Relaxed structures from a DFT study of interstitial Ru in HfSiO4 (I41/amd)

They can include metastable forms and reference structures, such as a clean host or a free molecule. Learned potentials proposed many of the starting structures, and made any amorphous part.

A periodic cell (Hf42O168RuSi42, charge -1, atomic moments summing to 0.9 μB), relaxed in r2SCAN:
253
Lattice="-13.1625 0 5.9708 -6.5812 -13.1625 0 3.2906 3.2906 14.927" pbc="T T T"
O -4.511 -8.226 0.337
Si -3.297 -4.933 0.747
O -7.016 -12.732 1.042
O -6.627 -10.274 1.162
O -9.874 -12.732 1.807
O -3.295 -6.147 1.829
O -3.301 -3.717 1.827
Si -6.584 -4.932 2.238
Hf -3.292 -1.638 2.231
Si -6.412 -11.473 2.3
O -1.223 -1.667 2.647
O -7.806 -8.196 2.658
O -5.373 -8.217 2.685
O -5.365 -1.639 2.652
O -11.925 -11.516 3.315
O -7.732 -11.529 3.338
O -7.802 -4.93 3.315
O -5.368 -4.918 3.318
O -5.401 -11.012 3.579
Hf -9.812 -11.517 3.719
Hf -9.872 -4.943 3.725
Hf -3.297 -4.927 3.732
Si -6.58 -1.636 3.731
Si -6.603 -8.197 3.754
O -9.864 -9.442 4.149
O -9.883 -7.011 4.15
O -9.828 -2.875 4.108
O -3.295 -2.857 4.145
O -3.283 -0.425 4.136
O -3.299 -6.993 4.158
O -13.17 -9.444 4.808
O -13.168 -7.014 4.809
O -6.579 -6.959 4.811
O -6.58 -2.852 4.81
O -6.58 -0.424 4.815
O 0.033 -0.411 4.798
O -6.72 -9.344 4.904
Hf -13.163 -11.513 5.221
Hf -6.582 -11.451 5.242
Si -9.884 -8.227 5.231
Hf -13.171 -4.952 5.226
Hf -6.583 -4.918 5.229
Si -9.856 -1.687 5.218
Si -3.288 -1.638 5.219
O -17.633 -11.314 5.527
O -15.238 -11.497 5.619
O -11.096 -11.518 5.639
O -8.667 -11.509 5.637
O -11.091 -4.938 5.642
O -8.659 -4.941 5.638
O -4.51 -4.922 5.642
O -2.078 -4.929 5.643
O -15.243 -8.216 6.303
O -11.108 -8.239 6.301
O -8.688 -8.191 6.333
O -4.518 -8.227 6.307
O -11.075 -1.86 6.275
O -8.642 -1.666 6.303
O -4.504 -1.638 6.3
O -2.073 -1.635 6.3
Hf -13.242 -1.693 6.646
Si -16.457 -11.465 6.71
Si -9.882 -11.516 6.714
Hf -13.177 -8.234 6.72
Hf -6.605 -8.203 6.728
Si -9.873 -4.955 6.719
Si -3.295 -4.93 6.721
Hf -6.573 -1.633 6.72
O -13.173 -10.299 7.133
O -13.164 -6.171 7.136
O -6.588 -6.136 7.138
O -13.199 -3.757 7.106
O -6.578 -3.707 7.136
O -6.584 0.432 7.144
O -0.016 0.425 7.146
O -6.592 -10.286 7.155
Ru -11.598 0.187 7.388
O -16.411 -10.268 7.815
O -9.875 -10.302 7.799
O -9.89 -6.168 7.801
O -3.299 -6.147 7.799
O -9.829 -3.762 7.825
O -3.29 -3.714 7.799
O -9.548 0.449 7.834
O -3.291 0.431 7.798
Si -13.173 -11.509 8.221
Hf -16.462 -8.221 8.229
Hf -9.884 -8.233 8.214
Hf -3.3 -8.228 8.215
Si -13.172 -4.947 8.209
Si -6.583 -4.923 8.217
Hf -9.817 -1.712 8.235
Hf -3.281 -1.641 8.208
Si -0.008 1.644 8.213
O -14.382 -8.21 8.625
O -11.952 -8.231 8.631
O -7.809 -8.216 8.634
O -5.373 -8.217 8.627
O -11.933 -1.764 8.646
O -7.763 -1.672 8.631
O -5.343 -1.64 8.629
O -1.215 -1.648 8.621
O -14.36 -11.472 9.33
O -11.94 -11.513 9.286
O -14.384 -4.937 9.293
O -11.952 -4.928 9.287
O -7.795 -4.939 9.3
O -5.365 -4.926 9.292
O -1.222 1.648 9.297
O 1.212 1.642 9.285
Hf -16.496 -11.5 9.712
Si -13.17 -8.218 9.708
Si -6.587 -8.223 9.706
Hf -9.874 -4.95 9.708
Hf -3.293 -4.938 9.707
Si -13.172 -1.641 9.701
Si -6.554 -1.646 9.711
Si 0.001 -1.646 9.699
Hf -3.297 1.644 9.704
O -16.399 -9.423 10.135
O -9.88 -9.446 10.121
O -9.882 -7.014 10.122
O -3.301 -7.013 10.113
O -9.842 -2.874 10.135
O -3.287 -2.862 10.118
O -9.896 -0.436 10.113
O -3.286 -0.428 10.118
O -13.164 -9.428 10.796
O -6.589 -9.443 10.779
O -13.17 -6.999 10.785
O -6.586 -7.007 10.785
O -13.186 -2.851 10.796
O -6.566 -2.86 10.79
O -6.572 -0.427 10.784
O -0.003 -0.429 10.776
Hf -13.174 -11.507 11.188
Si -16.456 -8.213 11.207
Si -9.882 -8.231 11.2
Si -3.296 -8.233 11.194
Hf -13.171 -4.924 11.198
Hf -6.585 -4.934 11.2
Si -9.873 -1.642 11.2
Si -3.29 -1.646 11.196
Hf -0.011 1.647 11.186
O -15.238 -11.525 11.614
O -11.095 -4.934 11.609
O -8.662 -4.944 11.611
O -4.512 -4.93 11.607
O -2.081 -4.939 11.609
O -4.517 1.644 11.605
O -2.086 1.647 11.609
O 2.062 1.633 11.586
O -17.67 -11.567 11.669
O -15.244 -8.203 12.293
O -11.098 -8.224 12.277
O -8.666 -8.227 12.277
O -4.517 -8.229 12.268
O -11.084 -1.656 12.284
O -8.653 -1.636 12.275
O -4.508 -1.645 12.273
O -2.076 -1.645 12.276
Hf -13.171 -8.22 12.693
Hf -6.591 -8.217 12.686
Si -9.879 -4.939 12.689
Si -3.298 -4.936 12.691
Hf -13.159 -1.628 12.68
Hf -6.581 -1.64 12.689
Hf -0.006 -1.645 12.684
Si -9.859 1.631 12.706
Si -3.304 1.644 12.686
O -13.17 -10.297 13.104
O -6.602 -10.3 13.095
O -13.167 -6.146 13.104
O -6.604 -6.137 13.09
O -13.164 -3.712 13.104
O -6.589 -3.713 13.103
O -6.587 0.43 13.104
O -0.033 0.428 13.083
O -16.443 -10.305 13.774
O -9.891 -10.301 13.764
O -9.886 -6.155 13.768
O -3.319 -6.148 13.766
O -9.872 -3.723 13.767
O -3.292 -3.714 13.764
O -9.844 0.421 13.793
O -3.305 0.426 13.764
Hf -9.881 -8.228 14.184
Hf -3.333 -8.231 14.205
Si -13.167 -4.929 14.182
Si -6.59 -4.93 14.181
Hf -9.872 -1.651 14.186
Hf -3.293 -1.649 14.184
Si -6.588 1.647 14.18
Si -0.047 1.64 14.164
O -5.425 -8.158 14.532
O -14.386 -8.228 14.601
O -11.954 -8.226 14.594
O -7.825 -8.223 14.603
O -7.8 -1.655 14.593
O -11.943 -1.648 14.596
O -5.368 -1.649 14.591
O -1.223 -1.637 14.596
O -1.255 1.649 15.249
O 1.155 1.599 15.245
O -14.383 -4.934 15.261
O -11.95 -4.932 15.26
O -7.806 -4.939 15.261
O -5.376 -4.924 15.261
O -7.8 1.649 15.261
O -5.371 1.645 15.259
Si -13.168 -8.23 15.677
Si -6.588 -8.216 15.665
Hf -3.298 -4.956 15.678
Hf -9.876 -4.941 15.674
Si -6.584 -1.651 15.67
Hf -9.876 1.641 15.669
Hf -3.305 1.649 15.674
O -16.47 -9.448 16.081
O -9.876 -9.441 16.085
O -9.874 -7.01 16.09
O -9.868 -2.869 16.084
O -3.29 -2.858 16.087
O -9.877 -0.439 16.09
O -3.3 -0.423 16.087
O -13.16 -7.008 16.747
O -6.587 -0.431 16.74
O -13.157 -9.449 16.752
O -6.567 -7.008 16.755
O -13.168 -2.862 16.75
O -6.586 -2.863 16.754
Si -9.856 -8.227 17.171
Hf -13.166 -4.934 17.168
Hf -6.579 -4.94 17.168
Si -9.875 -1.655 17.167
Hf -6.585 1.643 17.163
O -11.087 -4.927 17.572
O -8.655 -4.94 17.582
O -8.659 1.614 17.562
O -4.508 1.658 17.579
O -15.234 -8.246 18.218
O -11.076 -8.229 18.245
O -11.096 -1.665 18.24
O -8.658 -1.653 18.246
Si -9.883 1.626 18.629
Hf -13.164 -8.212 18.651
Si -9.875 -4.939 18.657
O -13.134 -6.12 19.042
O -13.178 -3.706 19.075
O -6.608 2.851 19.097
O -9.918 0.401 19.699
O -9.877 2.842 19.69
Si -13.168 -4.928 20.151
O -11.958 -1.651 20.558

A periodic cell (Hf42O168RuSi42, charge +1, atomic moments summing to 1 μB), relaxed in r2SCAN:
253
Lattice="-13.1625 0 5.9708 -6.5812 -13.1625 0 3.2906 3.2906 14.927" pbc="T T T"
O -4.514 -8.229 0.334
Si -3.296 -4.932 0.741
O -6.678 -10.263 1.087
O -6.545 -12.739 1.337
O -9.863 -12.732 1.836
O -3.295 -6.147 1.822
O -3.297 -3.716 1.821
Si -6.678 -11.358 2.246
Si -6.584 -4.918 2.24
Hf -3.316 -1.646 2.236
O -1.239 -1.714 2.631
O -7.799 -8.224 2.653
O -5.371 -8.228 2.653
O -5.373 -1.637 2.653
O -11.955 -11.517 3.318
O -5.382 -11.168 3.282
O -7.802 -4.923 3.314
O -5.366 -4.924 3.317
O -7.828 -11.435 3.363
Hf -9.905 -11.513 3.743
Si -6.586 -8.209 3.737
Hf -9.875 -4.944 3.725
Hf -3.294 -4.924 3.732
Si -6.59 -1.642 3.731
O -9.884 -9.447 4.146
O -9.877 -7.017 4.142
O -3.298 -6.987 4.144
O -9.887 -2.868 4.137
O -3.292 -2.855 4.147
O -3.282 -0.425 4.149
O -13.164 -9.451 4.808
O -6.609 -9.411 4.842
O -13.166 -7.021 4.808
O -6.58 -6.991 4.81
O -6.576 -2.859 4.809
O -0.085 -0.466 4.823
O -6.589 -0.428 4.813
Hf -13.166 -11.518 5.222
Si -9.878 -8.231 5.226
Hf -13.171 -4.963 5.213
Hf -6.581 -4.928 5.222
Si -9.878 -1.656 5.217
Si -3.29 -1.641 5.229
Hf -6.613 -11.472 5.27
O -15.234 -11.487 5.604
O -11.095 -11.524 5.641
O -11.094 -4.954 5.636
O -8.657 -4.963 5.624
O -4.511 -4.926 5.638
O -2.078 -4.943 5.641
O -17.68 -11.516 5.674
O -8.665 -11.514 5.657
O -15.243 -8.226 6.303
O -11.095 -8.239 6.304
O -8.662 -8.229 6.306
O -4.512 -8.214 6.304
O -11.084 -1.666 6.315
O -8.646 -1.696 6.285
O -4.51 -1.642 6.301
O -2.084 -1.646 6.321
Si -16.421 -11.499 6.707
Si -9.885 -11.524 6.728
Hf -13.165 -8.24 6.716
Hf -6.59 -8.207 6.724
Si -9.869 -4.985 6.703
Si -3.295 -4.934 6.718
Hf -13.188 -1.729 6.705
Hf -6.561 -1.648 6.709
O -13.165 -10.31 7.131
O -6.585 -10.305 7.134
O -13.164 -6.182 7.13
O -6.585 -6.147 7.13
O -13.206 -3.773 7.092
O -6.586 -3.717 7.131
O -6.588 0.422 7.133
O 0.01 0.434 7.128
O -16.413 -10.293 7.8
O -9.878 -10.308 7.804
O -9.878 -6.186 7.794
O -3.298 -6.15 7.799
O -9.837 -3.776 7.786
O -3.29 -3.719 7.799
O -9.726 0.419 7.754
O -3.295 0.422 7.802
Si -13.144 -11.523 8.21
Hf -16.453 -8.203 8.205
Hf -9.877 -8.243 8.213
Hf -3.293 -8.221 8.21
Si -13.17 -4.967 8.207
Si -6.584 -4.933 8.211
Hf -9.786 -1.748 8.155
Hf -3.288 -1.647 8.216
Si 0.004 1.64 8.22
O -14.382 -8.232 8.624
O -11.949 -8.245 8.626
O -7.799 -8.23 8.625
O -5.367 -8.227 8.623
O -11.968 -2.053 8.629
O -7.774 -1.652 8.619
O -5.353 -1.646 8.623
O -1.212 -1.644 8.63
Ru -11.709 -0.032 8.894
O -14.349 -11.507 9.309
O -11.933 -11.525 9.291
O -14.383 -4.946 9.288
O -11.949 -4.949 9.281
O -7.799 -4.946 9.292
O -5.368 -4.933 9.289
O -1.215 1.641 9.292
O 1.219 1.647 9.298
Hf -16.37 -11.421 9.727
Si -13.165 -8.24 9.703
Si -6.582 -8.228 9.704
Hf -9.873 -4.963 9.703
Hf -3.293 -4.93 9.699
Si -13.235 -1.743 9.722
Si -6.562 -1.649 9.706
Si 0.004 -1.645 9.712
Hf -3.285 1.641 9.706
O -9.869 -9.45 10.122
O -16.426 -9.401 10.123
O -9.875 -7.02 10.119
O -3.29 -7.006 10.116
O -9.828 -2.87 10.106
O -3.289 -2.858 10.115
O -9.949 -0.42 10.123
O -3.287 -0.428 10.119
O -13.165 -9.452 10.788
O -6.58 -9.444 10.786
O -13.165 -7.025 10.783
O -6.578 -7.014 10.786
O -13.23 -2.902 10.838
O -6.58 -2.863 10.783
O -6.582 -0.429 10.779
O 0.004 -0.427 10.787
Si -16.452 -8.188 11.206
Si -9.873 -8.234 11.2
Si -3.289 -8.223 11.188
Hf -13.169 -4.967 11.209
Hf -6.584 -4.94 11.193
Si -9.888 -1.672 11.198
Si -3.291 -1.644 11.197
Hf -6.56 1.643 11.207
Hf 0 1.645 11.201
O -17.675 -11.507 11.588
O -15.24 -11.504 11.611
O -11.09 -4.934 11.603
O -8.657 -4.947 11.608
O -4.511 -4.922 11.601
O -2.076 -4.919 11.599
O -4.502 1.645 11.612
O -2.071 1.647 11.611
O 2.075 1.666 11.623
O -15.238 -8.207 12.284
O -11.088 -8.231 12.28
O -8.655 -8.227 12.279
O -4.499 -8.226 12.278
O -11.112 -1.674 12.261
O -8.665 -1.622 12.26
O -4.511 -1.64 12.273
O -2.077 -1.642 12.277
Si -16.468 -11.516 12.688
Hf -13.161 -8.236 12.693
Hf -6.586 -8.229 12.686
Si -9.874 -4.937 12.686
Si -3.292 -4.916 12.673
Hf -13.179 -1.665 12.715
Hf -6.583 -1.649 12.685
Hf -0.005 -1.649 12.689
Si -3.285 1.651 12.69
O -13.164 -10.307 13.104
O -6.586 -10.301 13.1
O -13.16 -6.163 13.104
O -6.571 -6.157 13.106
O -13.162 -3.732 13.121
O -6.592 -3.721 13.096
O -6.587 0.426 13.1
O -0.003 0.429 13.102
O -3.284 -6.139 13.739
O -16.466 -10.299 13.765
O -9.871 -10.296 13.769
O -9.877 -6.151 13.768
O -9.872 -3.716 13.762
O -3.294 -3.708 13.765
O -9.888 0.426 13.759
O -3.291 0.435 13.768
Hf -3.284 -8.194 14.141
Hf -9.87 -8.223 14.182
Si -13.162 -4.951 14.19
Si -6.586 -4.935 14.179
Hf -9.875 -1.646 14.181
Hf -3.295 -1.629 14.178
Si -6.587 1.64 14.184
Si -0.009 1.646 14.178
O -5.343 -8.262 14.606
O -14.38 -8.234 14.595
O -11.945 -8.232 14.597
O -7.786 -8.228 14.591
O -11.946 -1.642 14.597
O -7.803 -1.648 14.586
O -5.37 -1.645 14.59
O -1.223 -1.641 14.592
O -14.38 -4.95 15.265
O -11.946 -4.947 15.268
O -7.8 -4.937 15.259
O -5.368 -4.92 15.256
O -7.805 1.641 15.262
O -5.372 1.643 15.263
O 1.213 1.647 15.255
O -1.22 1.652 15.263
Si -13.164 -8.232 15.674
Si -6.575 -8.232 15.673
Hf -9.873 -4.935 15.672
Hf -3.3 -4.888 15.656
Si -6.587 -1.647 15.669
Hf -9.874 1.648 15.678
Hf -3.299 1.652 15.67
O -16.451 -9.441 16.085
O -9.869 -9.441 16.082
O -9.867 -7.008 16.082
O -9.874 -2.857 16.082
O -3.294 -2.844 16.087
O -9.874 -0.424 16.087
O -3.293 -0.416 16.084
O -6.576 -7.011 16.748
O -6.592 -0.43 16.747
O -13.168 -9.446 16.758
O -13.167 -7.017 16.757
O -13.161 -2.864 16.755
O -6.587 -2.862 16.751
Si -9.876 -8.225 17.158
Hf -13.165 -4.938 17.167
Hf -6.587 -4.936 17.165
Si -9.875 -1.643 17.164
Hf -6.586 1.641 17.167
O -11.091 -4.941 17.578
O -8.658 -4.94 17.575
O -4.516 1.649 17.581
O -8.658 1.665 17.592
O -11.091 -8.23 18.235
O -11.09 -1.647 18.245
O -8.66 -1.646 18.245
O -15.24 -8.227 18.252
Hf -13.154 -8.226 18.651
Si -9.874 -4.945 18.655
Si -9.872 1.667 18.673
O -13.177 -6.155 19.072
O -13.169 -3.722 19.07
O -6.584 2.865 19.085
O -9.877 0.436 19.744
O -9.866 2.867 19.786
Si -13.169 -4.937 20.149
O -11.955 -1.654 20.555

A periodic cell (Hf42O168RuSi42, charge +3, atomic moments summing to 1 μB), relaxed in r2SCAN:
253
Lattice="-13.1625 0 5.9708 -6.5812 -13.1625 0 3.2906 3.2906 14.927" pbc="T T T"
O -4.508 -8.253 0.344
Si -3.289 -4.921 0.743
O -6.732 -10.274 1.107
O -6.931 -12.741 1.192
O -9.859 -12.732 1.821
O -3.287 -6.137 1.823
O -3.3 -3.709 1.828
Si -6.795 -11.42 2.211
Si -6.584 -4.919 2.249
Hf -3.345 -1.647 2.252
O -5.367 -8.252 2.641
O -1.21 -1.691 2.626
O -7.798 -8.229 2.662
O -5.386 -1.632 2.662
O -11.944 -11.522 3.313
O -7.799 -4.925 3.33
O -5.365 -4.932 3.326
O -7.803 -11.421 3.425
Hf -9.907 -11.504 3.744
Si -6.574 -8.238 3.735
Hf -9.871 -4.937 3.739
Hf -3.291 -4.922 3.739
Si -6.605 -1.644 3.736
O -9.886 -9.446 4.147
O -9.877 -7.008 4.147
O -3.3 -7.003 4.137
O -3.291 -2.848 4.14
O -3.271 -0.419 4.141
O -9.913 -2.838 4.17
O -13.152 -9.457 4.804
O -6.528 -9.483 4.792
O -13.165 -7.029 4.806
O -6.58 -7.027 4.818
O -6.579 -2.856 4.819
O -6.602 -0.425 4.817
O -0.02 -0.372 4.778
Hf -13.132 -11.514 5.208
Si -9.873 -8.227 5.225
Hf -13.164 -4.984 5.198
Hf -6.577 -4.941 5.226
Si -9.841 -1.614 5.219
Si -3.266 -1.637 5.224
Hf -6.651 -11.504 5.342
O -15.236 -11.424 5.529
O -11.095 -11.526 5.641
O -11.095 -4.935 5.644
O -8.656 -4.935 5.642
O -4.503 -4.933 5.638
O -2.071 -4.927 5.632
O -8.68 -11.518 5.675
O -17.742 -11.682 6.043
O -15.239 -8.234 6.293
O -11.088 -8.23 6.306
O -8.647 -8.244 6.295
O -4.516 -8.209 6.311
O -8.66 -1.693 6.331
O -4.485 -1.634 6.296
O -2.044 -1.642 6.295
O -11.136 -1.531 6.28
Hf -13.361 -1.775 6.625
Si -9.897 -11.526 6.746
Si -16.243 -11.422 6.743
Hf -13.162 -8.237 6.718
Hf -6.578 -8.206 6.73
Si -9.873 -4.963 6.714
Si -3.284 -4.933 6.718
Hf -6.525 -1.657 6.707
O -13.177 -10.316 7.129
O -6.593 -10.304 7.147
O -13.165 -6.164 7.12
O -6.583 -6.147 7.132
O -13.152 -3.737 7.126
O -6.565 -3.717 7.131
O -6.599 0.423 7.135
O -0.002 0.437 7.145
Ru -11.519 0.107 7.464
O -16.306 -10.276 7.847
O -9.888 -10.306 7.807
O -9.867 -6.167 7.8
O -3.289 -6.149 7.801
O -9.881 -3.736 7.798
O -3.281 -3.715 7.796
O -9.525 0.42 7.764
O -3.296 0.418 7.809
Si -13.13 -11.524 8.216
Hf -16.446 -8.177 8.212
Hf -9.871 -8.245 8.209
Hf -3.293 -8.219 8.21
Si -13.16 -4.962 8.211
Si -6.575 -4.932 8.215
Hf -3.252 -1.649 8.22
Si -0.004 1.647 8.239
Hf -9.671 -1.775 8.302
O -14.381 -8.217 8.622
O -11.948 -8.233 8.618
O -7.796 -8.224 8.619
O -5.362 -8.219 8.63
O -7.706 -1.688 8.645
O -5.311 -1.641 8.62
O -1.19 -1.648 8.618
O -11.897 -1.533 8.649
O -18.459 -11.681 8.884
O -14.334 -11.511 9.326
O -11.923 -11.522 9.292
O -14.377 -4.933 9.284
O -11.938 -4.935 9.279
O -7.799 -4.923 9.288
O -5.36 -4.94 9.295
O -1.22 1.643 9.305
O 1.212 1.652 9.302
Si -13.162 -8.227 9.7
Si -6.583 -8.225 9.703
Hf -9.866 -4.983 9.722
Hf -3.285 -4.934 9.702
Si -13.192 -1.614 9.708
Si -6.488 -1.649 9.73
Si 0.021 -1.642 9.704
Hf -3.283 1.637 9.718
Hf -16.331 -11.469 9.763
O -9.873 -9.452 10.114
O -16.473 -9.435 10.129
O -9.876 -7.024 10.112
O -3.251 -7.008 10.133
O -9.819 -2.865 10.132
O -3.274 -2.864 10.118
O -9.823 -0.429 10.092
O -3.269 -0.433 10.125
O -13.165 -9.442 10.781
O -6.588 -9.439 10.785
O -13.161 -7.005 10.774
O -6.59 -7.009 10.785
O -6.535 -2.863 10.798
O -13.121 -2.838 10.757
O -6.546 -0.423 10.787
O 0.014 -0.428 10.782
Si -16.466 -8.206 11.203
Si -9.886 -8.24 11.191
Si -3.255 -8.226 11.205
Hf -13.16 -4.938 11.188
Hf -6.573 -4.934 11.202
Si -9.85 -1.628 11.207
Si -3.276 -1.649 11.202
Hf -0.009 1.645 11.199
Hf -6.548 1.65 11.22
O -17.685 -11.521 11.532
O -15.252 -11.5 11.614
O -11.082 -4.931 11.596
O -8.653 -4.947 11.605
O -4.501 -4.932 11.611
O -2.066 -4.922 11.602
O -4.504 1.642 11.609
O -2.078 1.648 11.616
O 2.065 1.66 11.606
O -15.245 -8.216 12.269
O -11.101 -8.226 12.266
O -8.673 -8.225 12.273
O -4.5 -8.215 12.269
O -2.064 -1.654 12.283
O -11.085 -1.625 12.254
O -8.64 -1.629 12.281
O -4.493 -1.646 12.283
Si -16.496 -11.51 12.677
Hf -13.172 -8.222 12.673
Hf -6.625 -8.221 12.665
Si -9.871 -4.93 12.685
Si -3.28 -4.918 12.679
Hf -13.142 -1.657 12.7
Hf 0.001 -1.651 12.686
Hf -6.566 -1.645 12.703
Si -3.294 1.648 12.693
O -13.169 -10.298 13.099
O -6.613 -10.295 13.101
O -6.581 -6.153 13.101
O -13.162 -6.147 13.088
O -13.155 -3.716 13.085
O -6.585 -3.718 13.104
O -6.588 0.434 13.1
O -0.041 0.426 13.091
O -16.499 -10.294 13.754
O -9.895 -10.298 13.765
O -9.88 -6.146 13.762
O -3.275 -6.147 13.751
O -9.868 -3.708 13.757
O -3.282 -3.715 13.775
O -9.908 0.436 13.751
O -3.301 0.433 13.772
Hf -3.419 -8.179 14.119
Hf -9.891 -8.223 14.165
Si -13.159 -4.933 14.17
Si -6.584 -4.934 14.18
Hf -9.857 -1.639 14.182
Hf -3.286 -1.629 14.181
Si -6.601 1.649 14.179
Si -0.091 1.641 14.159
O -14.385 -8.226 14.574
O -11.95 -8.222 14.576
O -7.828 -8.227 14.589
O -5.416 -8.217 14.558
O -11.933 -1.646 14.585
O -7.791 -1.637 14.602
O -5.361 -1.64 14.601
O -1.214 -1.646 14.595
O 1.127 1.605 15.243
O -14.372 -4.928 15.254
O -11.946 -4.928 15.254
O -7.797 -4.936 15.262
O -5.365 -4.923 15.258
O -7.816 1.646 15.261
O -5.393 1.645 15.268
O -1.27 1.654 15.267
Si -13.169 -8.227 15.637
Si -6.621 -8.225 15.666
Hf -9.872 -4.933 15.662
Hf -3.302 -4.884 15.669
Si -6.577 -1.64 15.681
Hf -9.885 1.652 15.669
Hf -3.329 1.651 15.669
O -16.422 -9.441 16.099
O -9.872 -9.446 16.074
O -9.859 -7.005 16.071
O -9.867 -2.858 16.08
O -3.29 -2.846 16.096
O -9.867 -0.419 16.086
O -3.295 -0.417 16.094
O -13.167 -9.436 16.734
O -13.161 -7.016 16.732
O -6.574 -7.016 16.752
O -13.152 -2.859 16.752
O -6.577 -2.855 16.764
O -6.583 -0.425 16.768
Si -9.851 -8.225 17.134
Hf -13.167 -4.917 17.148
Hf -6.586 -4.927 17.162
Si -9.869 -1.643 17.159
Hf -6.6 1.633 17.155
O -11.1 -4.957 17.58
O -8.659 -4.938 17.572
O -4.536 1.648 17.591
O -8.655 1.665 17.597
O -11.068 -8.226 18.205
O -11.084 -1.66 18.243
O -8.658 -1.646 18.249
O -15.228 -8.235 18.321
Hf -13.097 -8.215 18.536
Si -9.875 -4.952 18.648
Si -9.887 1.661 18.648
O -13.219 -6.196 19.09
O -13.164 -3.738 19.065
O -6.56 2.917 19.103
O -9.918 0.423 19.722
O -9.918 2.859 19.763
Si -13.172 -4.95 20.146
O -11.94 -1.635 20.564
